Ta4Ir5 (I4/mmm)

The starting structure is a calculated one from the Alexandria database (agm003267089).

We optimised the atoms and lattice with plane-wave r2SCAN in our DFT code, keeping the symmetry. For comparison we relaxed it with the hybrid HSE06 (our DFT code), PBEsol (our DFT code) and the machine-learned potential MACE-MPA-0.

Computing times, on virtual CPUs of a shared AMD EPYC server
Method | k-points | One run
r2SCAN (our DFT code) | 9×9×9 | 88 s on 1 CPU
r2SCAN (VASP) | 9×9×9 | not given
PBEsol (our DFT code) | 9×9×9 | 65 s on 1 CPU
TM (VASP) | 9×9×9 | not given
r2SCAN+SOC (our DFT code) | 9×9×9 | 2.8 min on 2 CPUs
HSE06 (our DFT code) | 9×9×9 | 46 s on 16 CPUs
MACE-MPA-0 | n/a | under 1 s on 1 CPU
One run is the wall time to compute the 9-atom cell from scratch, at fixed geometry with those k-points, plus any analysis of its bands, orbitals and charges, which differs between methods.

HSE06 tends to make a metal's bands too wide and its moments too large, so a GGA is often nearer to measurement. The density of states is a broadened average over interpolated bands, and can be 20% or more from the value at the Fermi level itself. A review of the runs doubts the formation energy and density of states from r2SCAN (our DFT code), r2SCAN+SOC (our DFT code) and HSE06 (our DFT code), as the cell's symmetry or starting geometry may have kept it from a lower structure.

Formation energy (eV/atom): r2SCAN gives −0.636, HSE06 gives −0.744, PBEsol gives −0.574, MACE-MPA-0 gives −0.569
Volume per atom (Å³): r2SCAN gives 15.77, HSE06 gives 15.65, PBEsol gives 15.56, MACE-MPA-0 gives 15.75
Bulk modulus (GPa): MACE-MPA-0 gives 258
Density of states within 0.4 eV of E_F (states/eV per atom): r2SCAN gives 0.61, HSE06 gives 0.50, PBEsol gives 0.64

It has no band gap in r2SCAN, and the states at the Fermi level are mainly Ta d and Ir d. It has none in HSE06 either.

At 0 K, MACE-MPA-0 finds no imaginary vibration in a supercell of 72 atoms.

{"space_group": "I4/mmm (No. 139)", "abc_angstrom": [8.502, 8.502, 3.926], "angles": [90, 90, 90], "sites": [["Ta", "8i", 0, 0.3146, 0], ["Ir", "2a", 0, 0, 0], ["Ir", "8h", 0.3352, 0.3352, 0]]}